Relaxed structures: Ti5Si

In Ti5Si, every Ti atom was replaced by Zr or Hf. Each began in the structure of Ti5Si, and the atoms and the lattice relaxed within its symmetry.

Ti5Si (R32), relaxed in rMS-RPBEl (VASP):
{"group": "R32", "cell": {"a": 5.055, "c": 13.312}, "sites": [["Si", "3b", 0, 0, 0.5], ["Ti", "6c", 0, 0, 0.1518], ["Ti", "9d", 0, 0.6055, 0]]}

Ti5Si (R32), relaxed in HSE12s (our DFT code):
{"group": "R32", "cell": {"a": 5.029, "c": 13.188}, "sites": [["Si", "3b", 0, 0, 0.5], ["Ti", "6c", 0, 0, 0.1518], ["Ti", "9d", 0, 0.6033, 0]]}

Zr5Si (R32), unstable to distortion according to a learned potential, relaxed in rMS-RPBEl (VASP):
{"group": "R32", "cell": {"a": 5.57, "c": 14.358}, "sites": [["Si", "3b", 0, 0, 0.5], ["Zr", "6c", 0, 0, 0.1499], ["Zr", "9d", 0, 0.5999, 0]]}

Hf5Si (R32), unstable to distortion according to a learned potential, relaxed in rMS-RPBEl (VASP):
{"group": "R32", "cell": {"a": 5.489, "c": 14.069}, "sites": [["Hf", "6c", 0, 0, 0.1519], ["Hf", "9d", 0, 0.6055, 0], ["Si", "3b", 0, 0, 0.5]]}

Hf5Si (R32), unstable to distortion according to a learned potential, relaxed in HSE12s (our DFT code):
{"group": "R32", "cell": {"a": 5.562, "c": 14.087}, "sites": [["Hf", "6c", 0, 0, 0.1505], ["Hf", "9d", 0, 0.6013, 0], ["Si", "3b", 0, 0, 0.5]]}

Hf5Si (R32), held on the lattice of Ti5Si, relaxed in r2SCAN (our DFT code):
{"group": "R32", "cell": {"a": 5.033, "c": 13.268}, "sites": [["Hf", "6c", 0, 0, 0.1515], ["Hf", "9d", 0, 0.6126, 0], ["Si", "3b", 0, 0, 0.5]]}

Hf5Si (R32), held on the lattice of Ti5Si, relaxed in PBEsol (our DFT code):
{"group": "R32", "cell": {"a": 4.979, "c": 13.197}, "sites": [["Hf", "6c", 0, 0, 0.1523], ["Hf", "9d", 0, 0.616, 0], ["Si", "3b", 0, 0, 0.5]]}

Hf5Si (R32), held on the lattice of Ti5Si, relaxed in rMS-RPBEl (VASP):
{"group": "R32", "cell": {"a": 5.056, "c": 13.315}, "sites": [["Hf", "6c", 0, 0, 0.1525], ["Hf", "9d", 0, 0.6149, 0], ["Si", "3b", 0, 0, 0.5]]}

Hf5Si (R32), held on the lattice of Ti5Si, relaxed in HSE06 (our DFT code):
{"group": "R32", "cell": {"a": 5.031, "c": 13.207}, "sites": [["Hf", "6c", 0, 0, 0.1517], ["Hf", "9d", 0, 0.6132, 0], ["Si", "3b", 0, 0, 0.5]]}
